Computed properties of La10ZnAgPb6 (P-31m)

This crystal was derived from La5ZnPb3 (P63/mcm) by replacing 50% of the Zn by Ag in an ordered pattern.

How was it computed?
The geometry is from r2SCAN (500 eV cutoff) under symmetry constraints. Values from the hybrid HSE06, PBEsol and the machine-learned potential SevenNet-0 follow a separate relaxation.

Computing times, on virtual CPUs of a shared AMD EPYC server
Method | k-points | One run
r2SCAN | 4×4×5 | 61 s on 2 CPUs
PBEsol | 4×4×5 | 81 s on 1 CPU
r2SCAN+SOC | 4×4×5 | 1.9 min on 6 CPUs
HSE06 | 4×4×5 | 96 s on 12 CPUs
HISS | 4×4×5 | 67 s on 12 CPUs
SevenNet-0 | n/a | under 1 s on 1 CPU
One run is the wall time to compute the 18-atom cell from scratch, at fixed geometry with those k-points, plus any analysis of its bands, orbitals and charges, which differs between methods.

HSE06 tends to make a metal's bands too wide and its moments too large, so a GGA is often nearer to measurement. The density of states is a broadened average over interpolated bands, and can be 20% or more from the value at the Fermi level itself.

Where are the atoms?
data_La10ZnAgPb6
_symmetry_space_group_name_H-M 'P-31m'
_symmetry_Int_Tables_number 162
_cell_length_a 9.833
_cell_length_b 9.833
_cell_length_c 6.999
_cell_angle_alpha 90
_cell_angle_beta 90
_cell_angle_gamma 120
loop_
_atom_site_label
_atom_site_fract_x
_atom_site_fract_y
_atom_site_fract_z
Ag1 0 0 0
Zn1 0 0 0.5
La1 0.3333 0.6667 0
La2 0.3333 0.6667 0.5
La3 0 0.268 0.2532
Pb1 0 0.6214 0.2488

What does the calculation predict?
Property | r2SCAN | HSE06 | PBEsol | SevenNet-0
Formation energy (eV/atom) | −0.691 | −0.691 | −0.545 | −0.562
Volume per atom (Å³) | 32.56 | 32.52 | 30.80 | 32.60
Bulk modulus (GPa) | 48 | 49 | 51 | 43
Density of states within 0.4 eV of E_F (states/eV per atom) | 0.97 | 0.79 | 1.09 | n/a
Shear modulus (GPa) | 22 | 24 | 22 | 9
Debye temperature from elasticity (K) | 173 | 182 | 174 | 113

It has no band gap in r2SCAN, and the states at the Fermi level are mainly La d. It has none in HSE06 or HISS either.

What is known of its stability?
At 0 K, PBEsol finds it unstable, with imaginary vibration at the zone centre (down to 39i cm⁻¹).